Computed properties of BaCa4O5 (C2/m)

This crystal was modelled from BaSr4O5 (C2/m) by replacing Sr by Ca.

r2SCAN: meta-GGA DFT (our DFT code), gave the structure
HSE06: hybrid DFT (VASP), at the r2SCAN geometry
PBEsol: plane-wave DFT (our DFT code), relaxed for itself
SevenNet-0: machine-learned potential, relaxed for itself

Computing times, on virtual CPUs of a shared AMD EPYC server
Method | k-points | One run
r2SCAN (our DFT code) | 7×7×7 | 1.7 min on 1 CPU
PBEsol (our DFT code) | 7×7×7 | 62 s on 1 CPU
SCAN+rVV10 (VASP) | 7×7×7 | not given
r2SCAN+D3(BJ) (our DFT code) | 7×7×7 | 58 s on 1 CPU
r2SCAN0 (VASP) | 4×4×4 | not given
HSE06 (VASP) | 4×4×4 | not given
SevenNet-0 | n/a | under 1 s on 1 CPU
One run is the wall time to compute the 10-atom cell from scratch, at fixed geometry with those k-points, plus any analysis of its bands, orbitals and charges, which differs between methods.

A static permittivity above about 25 can be sensitive to the pseudopotential for Ba. Programs then differ by 10 to 40%, and two that agree can share an error.

The crystal is monoclinic (C2/m). Its primitive cell in POSCAR format:
BaCa4O5
1.0
0 -3.4793 0
-5.8081 1.7397 0.0092
-1.5602 1.7397 -7.5607
O Ca Ba
5 4 1
Direct
0 0.5 0.5
0.7927 0.9022 0.6831
0.2073 0.0978 0.3169
0.6082 0.3374 0.879
0.3918 0.6626 0.121
0.8061 0.4005 0.2117
0.1939 0.5995 0.7883
0.602 0.7949 0.409
0.398 0.2051 0.591
0 0 0

Ba has 6 O at 2.62 to 2.65 Å; Ca has 6 O at 2.32 to 2.67 Å.

Property | r2SCAN | HSE06 | PBEsol | SevenNet-0
Band gap (eV) | 3.61 | 4.64 | 3.03 | n/a
Formation energy (eV/atom) | −3.053 | n/a | −2.889 | −2.832
Volume per atom (Å³) | 15.28 | n/a | 14.98 | 15.75
Mean static permittivity | 23.3 | n/a | 27.5 | n/a
Bulk modulus (GPa) | n/a | n/a | 98 | 85
Harmonic-mean hole mass (m_e) | 1.07 | n/a | n/a | n/a

In r2SCAN the gap is indirect; the valence edge is mainly O p; the conduction edge is mainly Ca d and Ba d.

At 0 K, r2SCAN finds no imaginary vibration at the zone centre.